Relaxed structures: Sc2InGaS6

In Sc2InGaS6, every Sc atom was replaced by Al or Y. Each began in the structure of Sc2InGaS6, and the atoms and the lattice relaxed within its symmetry.

Sc2InGaS6 (P-6m2), unstable to distortion according to a learned potential, relaxed in r2SCAN (VASP):
{"group": "P-6m2", "cell": {"a": 4.07, "c": 15.365}, "sites": [["Ga", "1f", "2/3", "1/3", 0.5], ["In", "1c", "1/3", "2/3", 0], ["S", "1a", 0, 0, 0], ["S", "1b", 0, 0, 0.5], ["S", "2h", "1/3", "2/3", 0.1755], ["S", "2i", "2/3", "1/3", 0.3394], ["Sc", "2g", 0, 0, 0.2585]]}

Sc2InGaS6 (P-6m2), unstable to distortion according to a learned potential, relaxed in LDA (VASP):
{"group": "P-6m2", "cell": {"a": 4.031, "c": 14.964}, "sites": [["Ga", "1f", "2/3", "1/3", 0.5], ["In", "1c", "1/3", "2/3", 0], ["S", "1a", 0, 0, 0], ["S", "1b", 0, 0, 0.5], ["S", "2h", "1/3", "2/3", 0.1769], ["S", "2i", "2/3", "1/3", 0.3388], ["Sc", "2g", 0, 0, 0.2595]]}

Al2InGaS6 (P-6m2), unstable to distortion according to a learned potential, relaxed in PBEsol (GPAW):
{"group": "P-6m2", "cell": {"a": 3.945, "c": 15.163}, "sites": [["Al", "2g", 0, 0, 0.2566], ["Ga", "1f", "2/3", "1/3", 0.5], ["In", "1c", "1/3", "2/3", 0], ["S", "1a", 0, 0, 0], ["S", "1b", 0, 0, 0.5], ["S", "2h", "1/3", "2/3", 0.1789], ["S", "2i", "2/3", "1/3", 0.3334]]}

Y2InGaS6 (P-6m2), unstable to distortion according to a learned potential, relaxed in r2SCAN (VASP):
{"group": "P-6m2", "cell": {"a": 4.226, "c": 15.347}, "sites": [["Ga", "1f", "2/3", "1/3", 0.5], ["In", "1c", "1/3", "2/3", 0], ["S", "1a", 0, 0, 0], ["S", "1b", 0, 0, 0.5], ["S", "2h", "1/3", "2/3", 0.1722], ["S", "2i", "2/3", "1/3", 0.344], ["Y", "2g", 0, 0, 0.2599]]}

Y2InGaS6 (P-6m2), unstable to distortion according to a learned potential, relaxed in LDA (VASP):
{"group": "P-6m2", "cell": {"a": 4.189, "c": 14.931}, "sites": [["Ga", "1f", "2/3", "1/3", 0.5], ["In", "1c", "1/3", "2/3", 0], ["S", "1a", 0, 0, 0], ["S", "1b", 0, 0, 0.5], ["S", "2h", "1/3", "2/3", 0.1735], ["S", "2i", "2/3", "1/3", 0.3432], ["Y", "2g", 0, 0, 0.2606]]}

Al2InGaS6 (P-6m2), held on the lattice of Sc2InGaS6, relaxed in r2SCAN (VASP):
{"group": "P-6m2", "cell": {"a": 4.07, "c": 15.365}, "sites": [["Al", "2g", 0, 0, 0.2574], ["Ga", "1f", "2/3", "1/3", 0.5], ["In", "1c", "1/3", "2/3", 0], ["S", "1a", 0, 0, 0], ["S", "1b", 0, 0, 0.5], ["S", "2h", "1/3", "2/3", 0.1802], ["S", "2i", "2/3", "1/3", 0.3335]]}

Al2InGaS6 (P-6m2), held on the lattice of Sc2InGaS6, relaxed in PBEsol (GPAW):
{"group": "P-6m2", "cell": {"a": 4.072, "c": 15.064}, "sites": [["Al", "2g", 0, 0, 0.2573], ["Ga", "1f", "2/3", "1/3", 0.5], ["In", "1c", "1/3", "2/3", 0], ["S", "1a", 0, 0, 0], ["S", "1b", 0, 0, 0.5], ["S", "2h", "1/3", "2/3", 0.1804], ["S", "2i", "2/3", "1/3", 0.3329]]}
